Relaxed structures: Ni2SiO4

Biaxial strain was applied to Ni2SiO4 in the (110) plane. Positive strain is tensile. The atoms and the rest of the lattice relaxed, so that the only stress is the imposed one.

Ni2SiO4 (Fd-3m), -1.6% biaxial strain in the (110) plane, spin-polarized, relaxed in HSE06:
{"group": "Imma", "cell": {"a": 5.599, "b": 5.768, "c": 7.918}, "sites": [["Ni", "4b", 0, 0, 0.5], ["Ni", "4c", 0.25, 0.25, 0.25], ["O", "8h", 0, 0.0134, 0.7576], ["O", "8i", 0.2404, 0.25, 0.9943], ["Si", "4e", 0, 0.25, 0.8746]]}

Ni2SiO4 (Fd-3m), -1.6% biaxial strain in the (110) plane, spin-polarized, relaxed in PBEsol:
{"group": "Imma", "cell": {"a": 5.579, "b": 5.761, "c": 7.891}, "sites": [["Ni", "4b", 0, 0, 0.5], ["Ni", "4c", 0.25, 0.25, 0.25], ["O", "8h", 0, 0.0114, 0.7568], ["O", "8i", 0.2429, 0.25, 0.9951], ["Si", "4e", 0, 0.25, 0.8745]]}

Ni2SiO4 (Fd-3m), -1.6% biaxial strain in the (110) plane, spin-polarized, relaxed in r2SCAN:
{"group": "Imma", "cell": {"a": 5.595, "b": 5.767, "c": 7.913}, "sites": [["Ni", "4b", 0, 0, 0.5], ["Ni", "4c", 0.25, 0.25, 0.25], ["O", "8h", 0, 0.0131, 0.7575], ["O", "8i", 0.2408, 0.25, 0.9944], ["Si", "4e", 0, 0.25, 0.8746]]}

Ni2SiO4 (Fd-3m), -1.6% biaxial strain in the (110) plane, spin-polarized, relaxed in r2SCAN+rVV10:
{"group": "Imma", "cell": {"a": 5.582, "b": 5.754, "c": 7.894}, "sites": [["Ni", "4b", 0, 0, 0.5], ["Ni", "4c", 0.25, 0.25, 0.25], ["O", "8h", 0, 0.0128, 0.7575], ["O", "8i", 0.2412, 0.25, 0.9945], ["Si", "4e", 0, 0.25, 0.8746]]}

Ni2SiO4 (Fd-3m), -0.8% biaxial strain in the (110) plane, spin-polarized, relaxed in HSE06:
{"group": "Imma", "cell": {"a": 5.644, "b": 5.728, "c": 7.982}, "sites": [["Ni", "4b", 0, 0, 0.5], ["Ni", "4c", 0.25, 0.25, 0.25], ["O", "8h", 0, 0.013, 0.7569], ["O", "8i", 0.2389, 0.25, 0.9941], ["Si", "4e", 0, 0.25, 0.8748]]}

Ni2SiO4 (Fd-3m), -0.8% biaxial strain in the (110) plane, spin-polarized, relaxed in PBEsol:
{"group": "Imma", "cell": {"a": 5.625, "b": 5.715, "c": 7.955}, "sites": [["Ni", "4b", 0, 0, 0.5], ["Ni", "4c", 0.25, 0.25, 0.25], ["O", "8h", 0, 0.011, 0.756], ["O", "8i", 0.2412, 0.25, 0.995], ["Si", "4e", 0, 0.25, 0.8748]]}

Ni2SiO4 (Fd-3m), -0.8% biaxial strain in the (110) plane, spin-polarized, relaxed in r2SCAN:
{"group": "Imma", "cell": {"a": 5.641, "b": 5.726, "c": 7.977}, "sites": [["Ni", "4b", 0, 0, 0.5], ["Ni", "4c", 0.25, 0.25, 0.25], ["O", "8h", 0, 0.0127, 0.7568], ["O", "8i", 0.2392, 0.25, 0.9942], ["Si", "4e", 0, 0.25, 0.8748]]}

Ni2SiO4 (Fd-3m), -0.8% biaxial strain in the (110) plane, spin-polarized, relaxed in r2SCAN+rVV10:
{"group": "Imma", "cell": {"a": 5.627, "b": 5.713, "c": 7.958}, "sites": [["Ni", "4b", 0, 0, 0.5], ["Ni", "4c", 0.25, 0.25, 0.25], ["O", "8h", 0, 0.0124, 0.7567], ["O", "8i", 0.2396, 0.25, 0.9943], ["Si", "4e", 0, 0.25, 0.8748]]}

Ni2SiO4 (Fd-3m), +0.8% biaxial strain in the (110) plane, spin-polarized, relaxed in HSE06:
{"group": "Imma", "cell": {"a": 5.654, "b": 5.735, "c": 8.111}, "sites": [["Ni", "4b", 0, 0, 0.5], ["Ni", "4c", 0.25, 0.25, 0.25], ["O", "8h", 0, 0.0139, 0.7568], ["O", "8i", 0.238, 0.25, 0.9943], ["Si", "4e", 0, 0.25, 0.8749]]}

Ni2SiO4 (Fd-3m), +0.8% biaxial strain in the (110) plane, spin-polarized, relaxed in PBEsol:
{"group": "Imma", "cell": {"a": 5.628, "b": 5.716, "c": 8.083}, "sites": [["Ni", "4b", 0, 0, 0.5], ["Ni", "4c", 0.25, 0.25, 0.25], ["O", "8h", 0, 0.012, 0.7556], ["O", "8i", 0.2401, 0.25, 0.9955], ["Si", "4e", 0, 0.25, 0.8748]]}

Ni2SiO4 (Fd-3m), +0.8% biaxial strain in the (110) plane, spin-polarized, relaxed in r2SCAN:
{"group": "Imma", "cell": {"a": 5.648, "b": 5.732, "c": 8.106}, "sites": [["Ni", "4b", 0, 0, 0.5], ["Ni", "4c", 0.25, 0.25, 0.25], ["O", "8h", 0, 0.0137, 0.7565], ["O", "8i", 0.2383, 0.25, 0.9945], ["Si", "4e", 0, 0.25, 0.8749]]}

Ni2SiO4 (Fd-3m), +0.8% biaxial strain in the (110) plane, spin-polarized, relaxed in r2SCAN+rVV10:
{"group": "Imma", "cell": {"a": 5.634, "b": 5.718, "c": 8.086}, "sites": [["Ni", "4b", 0, 0, 0.5], ["Ni", "4c", 0.25, 0.25, 0.25], ["O", "8h", 0, 0.0134, 0.7563], ["O", "8i", 0.2386, 0.25, 0.9947], ["Si", "4e", 0, 0.25, 0.8749]]}

Ni2SiO4 (Fd-3m), +1.6% biaxial strain in the (110) plane, spin-polarized, relaxed in HSE06:
{"group": "Imma", "cell": {"a": 5.619, "b": 5.781, "c": 8.176}, "sites": [["Ni", "4b", 0, 0, 0.5], ["Ni", "4c", 0.25, 0.25, 0.25], ["O", "8h", 0, 0.0152, 0.7573], ["O", "8i", 0.2385, 0.25, 0.9948], ["Si", "4e", 0, 0.25, 0.8748]]}

Ni2SiO4 (Fd-3m), +1.6% biaxial strain in the (110) plane, spin-polarized, relaxed in PBEsol:
{"group": "Imma", "cell": {"a": 5.587, "b": 5.761, "c": 8.147}, "sites": [["Ni", "4b", 0, 0, 0.5], ["Ni", "4c", 0.25, 0.25, 0.25], ["O", "8h", 0, 0.0135, 0.756], ["O", "8i", 0.2407, 0.25, 0.9961], ["Si", "4e", 0, 0.25, 0.8747]]}

Ni2SiO4 (Fd-3m), +1.6% biaxial strain in the (110) plane, spin-polarized, relaxed in r2SCAN:
{"group": "Imma", "cell": {"a": 5.612, "b": 5.777, "c": 8.17}, "sites": [["Ni", "4b", 0, 0, 0.5], ["Ni", "4c", 0.25, 0.25, 0.25], ["O", "8h", 0, 0.015, 0.7571], ["O", "8i", 0.2389, 0.25, 0.995], ["Si", "4e", 0, 0.25, 0.8748]]}

Ni2SiO4 (Fd-3m), +1.6% biaxial strain in the (110) plane, spin-polarized, relaxed in r2SCAN+rVV10:
{"group": "Imma", "cell": {"a": 5.598, "b": 5.763, "c": 8.15}, "sites": [["Ni", "4b", 0, 0, 0.5], ["Ni", "4c", 0.25, 0.25, 0.25], ["O", "8h", 0, 0.0147, 0.7568], ["O", "8i", 0.2391, 0.25, 0.9952], ["Si", "4e", 0, 0.25, 0.8748]]}

Ni2SiO4 (Fd-3m), +1.6% biaxial strain in the (110) plane, other dimensions held, spin-polarized, relaxed in HSE06:
{"group": "Imma", "cell": {"a": 5.69, "b": 5.781, "c": 8.176}, "sites": [["Ni", "4b", 0, 0, 0.5], ["Ni", "4c", 0.25, 0.25, 0.25], ["O", "8h", 0, 0.0146, 0.7572], ["O", "8i", 0.2376, 0.25, 0.994], ["Si", "4e", 0, 0.25, 0.8749]]}

Ni2SiO4 (Fd-3m), +1.6% biaxial strain in the (110) plane, other dimensions held, spin-polarized, relaxed in PBEsol:
{"group": "Imma", "cell": {"a": 5.67, "b": 5.761, "c": 8.147}, "sites": [["Ni", "4b", 0, 0, 0.5], ["Ni", "4c", 0.25, 0.25, 0.25], ["O", "8h", 0, 0.0126, 0.756], ["O", "8i", 0.2397, 0.25, 0.9951], ["Si", "4e", 0, 0.25, 0.8749]]}

Ni2SiO4 (Fd-3m), +1.6% biaxial strain in the (110) plane, other dimensions held, spin-polarized, relaxed in r2SCAN:
{"group": "Imma", "cell": {"a": 5.686, "b": 5.777, "c": 8.17}, "sites": [["Ni", "4b", 0, 0, 0.5], ["Ni", "4c", 0.25, 0.25, 0.25], ["O", "8h", 0, 0.0143, 0.757], ["O", "8i", 0.2379, 0.25, 0.9942], ["Si", "4e", 0, 0.25, 0.8749]]}

Ni2SiO4 (Fd-3m), +1.6% biaxial strain in the (110) plane, other dimensions held, spin-polarized, relaxed in r2SCAN+rVV10:
{"group": "Imma", "cell": {"a": 5.672, "b": 5.763, "c": 8.15}, "sites": [["Ni", "4b", 0, 0, 0.5], ["Ni", "4c", 0.25, 0.25, 0.25], ["O", "8h", 0, 0.014, 0.7568], ["O", "8i", 0.2382, 0.25, 0.9944], ["Si", "4e", 0, 0.25, 0.8749]]}
